Relaxed structures: Cd2SnSiAs4

In Cd2SnSiAs4, one Cd atom in 8 was replaced by Ga or Ag. All runs used one cell of 32 atoms, in which the atoms and the lattice relaxed.

Ga substituting for Cd in Cd2SnSiAs4 (I-42m), 1 in 8, relaxed in r2SCAN:
{"group": "I-4", "cell": {"a": 8.317, "c": 24.03}, "sites": [["As", "8g", 0.0197, 0.2405, 0.0614], ["As", "8g", 0.0219, 0.7535, 0.8145], ["As", "8g", 0.0228, 0.2501, 0.5652], ["As", "8g", 0.0247, 0.744, 0.3185], ["Cd", "2b", 0, 0, 0.5], ["Cd", "2c", 0, 0.5, 0.25], ["Cd", "2d", 0, 0.5, 0.75], ["Cd", "4e", 0, 0, 0.2544], ["Cd", "4f", 0, 0.5, 0.5008], ["Ga", "2a", 0, 0, 0], ["Si", "8g", 0.2436, 0.7508, 0.8764], ["Sn", "8g", 0.2469, 0.2516, 0.8755]]}

Ga substituting for Cd in Cd2SnSiAs4 (I-42m), 1 in 8, relaxed in PBEsol:
{"group": "I-4", "cell": {"a": 8.298, "c": 23.822}, "sites": [["As", "8g", 0.0194, 0.2416, 0.0611], ["As", "8g", 0.0218, 0.7537, 0.8136], ["As", "8g", 0.0225, 0.2499, 0.5647], ["As", "8g", 0.0242, 0.7439, 0.3177], ["Cd", "2b", 0, 0, 0.5], ["Cd", "2c", 0, 0.5, 0.25], ["Cd", "2d", 0, 0.5, 0.75], ["Cd", "4e", 0, 0, 0.2546], ["Cd", "4f", 0, 0.5, 0.501], ["Ga", "2a", 0, 0, 0], ["Si", "8g", 0.2437, 0.7511, 0.8762], ["Sn", "8g", 0.2466, 0.2515, 0.8754]]}

Ga substituting for Cd in Cd2SnSiAs4 (I-42m), 1 in 8, relaxed in HSE06:
{"group": "I-4", "cell": {"a": 8.315, "c": 24.076}, "sites": [["As", "8g", 0.0193, 0.2407, 0.0617], ["As", "8g", 0.0213, 0.7534, 0.8148], ["As", "8g", 0.0224, 0.2501, 0.5654], ["As", "8g", 0.0238, 0.7441, 0.3186], ["Cd", "2b", 0, 0, 0.5], ["Cd", "2c", 0, 0.5, 0.25], ["Cd", "2d", 0, 0.5, 0.75], ["Cd", "4e", 0, 0, 0.2542], ["Cd", "4f", 0, 0.5, 0.5009], ["Ga", "2a", 0, 0, 0], ["Si", "8g", 0.2438, 0.7509, 0.8764], ["Sn", "8g", 0.2468, 0.2516, 0.8756]]}

Ag substituting for Cd in Cd2SnSiAs4 (I-42m), 1 in 8, relaxed in r2SCAN:
{"group": "I-4", "cell": {"a": 8.179, "c": 24.769}, "sites": [["Ag", "2a", 0, 0, 0], ["As", "8g", 0.0205, 0.2428, 0.0651], ["As", "8g", 0.021, 0.7496, 0.8162], ["As", "8g", 0.0212, 0.7505, 0.3158], ["As", "8g", 0.0215, 0.2507, 0.5659], ["Cd", "2b", 0, 0, 0.5], ["Cd", "2c", 0, 0.5, 0.25], ["Cd", "2d", 0, 0.5, 0.75], ["Cd", "4e", 0, 0, 0.2496], ["Cd", "4f", 0, 0.5, 0.001], ["Si", "8g", 0.2488, 0.2503, 0.1248], ["Sn", "8g", 0.2494, 0.7497, 0.1247]]}

Ag substituting for Cd in Cd2SnSiAs4 (I-42m), 1 in 8, relaxed in PBEsol:
{"group": "I-4", "cell": {"a": 8.165, "c": 24.518}, "sites": [["Ag", "2a", 0, 0, 0], ["As", "8g", 0.0204, 0.2416, 0.064], ["As", "8g", 0.0208, 0.7496, 0.8155], ["As", "8g", 0.0213, 0.7504, 0.3152], ["As", "8g", 0.0216, 0.2511, 0.5651], ["Cd", "2b", 0, 0, 0.5], ["Cd", "2c", 0, 0.5, 0.25], ["Cd", "2d", 0, 0.5, 0.75], ["Cd", "4e", 0, 0, 0.2497], ["Cd", "4f", 0, 0.5, 0.0014], ["Si", "8g", 0.2485, 0.2501, 0.1247], ["Sn", "8g", 0.2493, 0.7495, 0.1246]]}

Ag substituting for Cd in Cd2SnSiAs4 (I-42m), 1 in 8, relaxed in HSE06:
{"group": "I-4", "cell": {"a": 8.174, "c": 24.817}, "sites": [["Ag", "2a", 0, 0, 0], ["As", "8g", 0.0196, 0.2433, 0.0656], ["As", "8g", 0.0206, 0.7505, 0.316], ["As", "8g", 0.0207, 0.7496, 0.8163], ["As", "8g", 0.0212, 0.2504, 0.5661], ["Cd", "2b", 0, 0, 0.5], ["Cd", "2c", 0, 0.5, 0.25], ["Cd", "2d", 0, 0.5, 0.75], ["Cd", "4e", 0, 0, 0.2496], ["Cd", "4f", 0, 0.5, 0.0006], ["Si", "8g", 0.2489, 0.2505, 0.1249], ["Sn", "8g", 0.2498, 0.25, 0.3751]]}
